Relaxed structures: Au

In strained Au, one Au atom in 27 was replaced by Li, Mn or Zn. All runs used one cell of 27 atoms, in which the atoms and the lattice normal to the strained plane relaxed.

Au (I4/mmm), under +1.6% of biaxial strain in the (001) plane, relaxed in PBEsol (Quantum ESPRESSO):
{"group": "I4/mmm", "cell": {"a": 2.931, "c": 3.96}, "sites": [["Au", "2a", 0, 0, 0]]}

Li substituting for Au in Au (I4/mmm), under +1.6% of biaxial strain in the (001) plane, 1 in 27, relaxed in PBEsol (Quantum ESPRESSO):
{"group": "I4/mmm", "cell": {"a": 8.794, "c": 11.798}, "sites": [["Au", "4e", 0, 0, 0.3336], ["Au", "8h", 0.1675, 0.1675, 0.5], ["Au", "8i", 0, 0.33, 0], ["Au", "16m", 0.164, 0.164, 0.1648], ["Au", "16n", 0, 0.3336, 0.3331], ["Li", "2a", 0, 0, 0]]}

Mn substituting for Au in Au (I4/mmm), under +1.6% of biaxial strain in the (001) plane, 1 in 27, relaxed in PBEsol (Quantum ESPRESSO):
{"group": "I4/mmm", "cell": {"a": 8.794, "c": 11.76}, "sites": [["Au", "4e", 0, 0, 0.3353], ["Au", "8h", 0.1671, 0.1671, 0.5], ["Au", "8i", 0, 0.3281, 0], ["Au", "16m", 0.163, 0.163, 0.1646], ["Au", "16n", 0, 0.3337, 0.3334], ["Mn", "2a", 0, 0, 0]]}

Zn substituting for Au in Au (I4/mmm), under +1.6% of biaxial strain in the (001) plane, 1 in 27, relaxed in PBEsol (Quantum ESPRESSO):
{"group": "I4/mmm", "cell": {"a": 8.794, "c": 11.766}, "sites": [["Au", "4e", 0, 0, 0.3342], ["Au", "8h", 0.1669, 0.1669, 0.5], ["Au", "8i", 0, 0.3311, 0], ["Au", "16m", 0.1642, 0.1642, 0.1648], ["Au", "16n", 0, 0.3333, 0.3331], ["Zn", "2a", 0, 0, 0]]}
